Relaxed structures: RuCuAl4

One point defect at a time was put into RuCuAl4: Cu vacancy; C interstitial. The perfect cell has 24 atoms. Its lattice was held, and the atoms relaxed.

A neutral Cu vacancy in RuCuAl4 (I422), 24-atom cell, relaxed in PBEsol (VASP):
{"group": "I422", "cell": {"a": 8.407, "c": 10.226}, "sites": [["Al", "16k", 0.0703, 0.2459, 0.6253], ["Al", "16k", 0.0775, 0.2508, 0.1241], ["Cu", "2a", 0, 0, 0], ["Cu", "4d", 0, 0.5, 0.25], ["Ru", "4c", 0, 0.5, 0], ["Ru", "4e", 0, 0, 0.2503]]}

A neutral C interstitial in RuCuAl4 (I422), 24-atom cell, relaxed in PBEsol (VASP):
25
Lattice="0 5.945 -5.113 0 5.945 5.113 5.945 0 5.113" pbc="T T T"
Al 1.026 4.006 -1.207
Al 1.912 7.025 -1.23
Cu 3.019 3.004 0.016
Ru 0.006 5.984 0.052
Ru 5.88 5.986 0.051
Cu 3.019 8.969 0.087
Al 1.149 1.82 1.152
Al 4.9 4.011 1.32
Al 1.922 4.955 1.33
Al 1.025 7.967 1.311
Al 3.958 6.982 1.365
Al 1.943 10.911 1.423
C 0.643 3.005 2.612
Ru 2.91 3.014 2.608
Cu 5.905 5.924 2.61
Ru 3.01 8.959 2.608
Al 1.944 7.006 3.791
Al 5.088 8.033 3.786
Al 3.956 10.938 3.85
Al 4.899 2.016 3.894
Al 4.025 4.921 3.92
Al 1.149 4.209 4.059
Al 4.025 7.051 6.409
Al 5.093 3.936 6.548
Cu 5.906 6.048 7.718
